Relaxed structures: Cr3C2N

Biaxial strain was applied to Cr3C2N in the (0001) plane. Positive strain is tensile. The atoms and the rest of the lattice relaxed, so that the only stress is the imposed one.

Cr3C2N (P-62m), relaxed in PBE (GPAW) (doubtful):
{"group": "P-62m", "cell": {"a": 4.678, "c": 2.595}, "sites": [["C", "2d", "1/3", "2/3", 0.5], ["Cr", "3f", 0, 0.3312, 0], ["N", "1b", 0, 0, 0.5]]}

Cr3C2N (P-62m), relaxed in AM05 (VASP) (doubtful):
{"group": "P-62m", "cell": {"a": 4.622, "c": 2.573}, "sites": [["C", "2d", "1/3", "2/3", 0.5], ["Cr", "3f", 0, 0.3305, 0], ["N", "1b", 0, 0, 0.5]]}

Cr3C2N (P-62m), relaxed in SCAN (VASP) (doubtful):
{"group": "P-62m", "cell": {"a": 4.652, "c": 2.582}, "sites": [["C", "2d", "1/3", "2/3", 0.5], ["Cr", "3f", 0, 0.3315, 0], ["N", "1b", 0, 0, 0.5]]}

Cr3C2N (P-62m), -1.6% biaxial strain in the (0001) plane, relaxed in PBE (GPAW) (doubtful):
{"group": "P-62m", "cell": {"a": 4.603, "c": 2.612}, "sites": [["C", "2d", "1/3", "2/3", 0.5], ["Cr", "3f", 0, 0.3312, 0], ["N", "1b", 0, 0, 0.5]]}

Cr3C2N (P-62m), -1.6% biaxial strain in the (0001) plane, relaxed in AM05 (VASP) (doubtful):
{"group": "P-62m", "cell": {"a": 4.548, "c": 2.592}, "sites": [["C", "2d", "1/3", "2/3", 0.5], ["Cr", "3f", 0, 0.3306, 0], ["N", "1b", 0, 0, 0.5]]}

Cr3C2N (P-62m), -0.8% biaxial strain in the (0001) plane, relaxed in PBE (GPAW) (doubtful):
{"group": "P-62m", "cell": {"a": 4.641, "c": 2.603}, "sites": [["C", "2d", "1/3", "2/3", 0.5], ["Cr", "3f", 0, 0.3312, 0], ["N", "1b", 0, 0, 0.5]]}

Cr3C2N (P-62m), -0.8% biaxial strain in the (0001) plane, relaxed in AM05 (VASP) (doubtful):
{"group": "P-62m", "cell": {"a": 4.585, "c": 2.583}, "sites": [["C", "2d", "1/3", "2/3", 0.5], ["Cr", "3f", 0, 0.3306, 0], ["N", "1b", 0, 0, 0.5]]}

Cr3C2N (P-62m), +0.8% biaxial strain in the (0001) plane, relaxed in PBE (GPAW) (doubtful):
{"group": "P-62m", "cell": {"a": 4.716, "c": 2.586}, "sites": [["C", "2d", "1/3", "2/3", 0.5], ["Cr", "3f", 0, 0.3312, 0], ["N", "1b", 0, 0, 0.5]]}

Cr3C2N (P-62m), +0.8% biaxial strain in the (0001) plane, relaxed in AM05 (VASP) (doubtful):
{"group": "P-62m", "cell": {"a": 4.659, "c": 2.563}, "sites": [["C", "2d", "1/3", "2/3", 0.5], ["Cr", "3f", 0, 0.3305, 0], ["N", "1b", 0, 0, 0.5]]}

Cr3C2N (P-62m), +1.6% biaxial strain in the (0001) plane, relaxed in PBE (GPAW) (doubtful):
{"group": "P-62m", "cell": {"a": 4.753, "c": 2.578}, "sites": [["C", "2d", "1/3", "2/3", 0.5], ["Cr", "3f", 0, 0.3312, 0], ["N", "1b", 0, 0, 0.5]]}

Cr3C2N (P-62m), +1.6% biaxial strain in the (0001) plane, relaxed in AM05 (VASP) (doubtful):
{"group": "P-62m", "cell": {"a": 4.696, "c": 2.554}, "sites": [["C", "2d", "1/3", "2/3", 0.5], ["Cr", "3f", 0, 0.3304, 0], ["N", "1b", 0, 0, 0.5]]}

Cr3C2N (P-62m), +1.6% biaxial strain in the (0001) plane, relaxed in SCAN (VASP) (doubtful):
{"group": "P-62m", "cell": {"a": 4.727, "c": 2.564}, "sites": [["C", "2d", "1/3", "2/3", 0.5], ["Cr", "3f", 0, 0.3314, 0], ["N", "1b", 0, 0, 0.5]]}

Cr3C2N (P-62m), +1.6% biaxial strain in the (0001) plane, other dimensions held, relaxed in PBE (GPAW) (doubtful):
{"group": "P-62m", "cell": {"a": 4.753, "c": 2.595}, "sites": [["C", "2d", "1/3", "2/3", 0.5], ["Cr", "3f", 0, 0.3312, 0], ["N", "1b", 0, 0, 0.5]]}

Cr3C2N (P-62m), +1.6% biaxial strain in the (0001) plane, other dimensions held, relaxed in AM05 (VASP) (doubtful):
{"group": "P-62m", "cell": {"a": 4.696, "c": 2.573}, "sites": [["C", "2d", "1/3", "2/3", 0.5], ["Cr", "3f", 0, 0.3305, 0], ["N", "1b", 0, 0, 0.5]]}
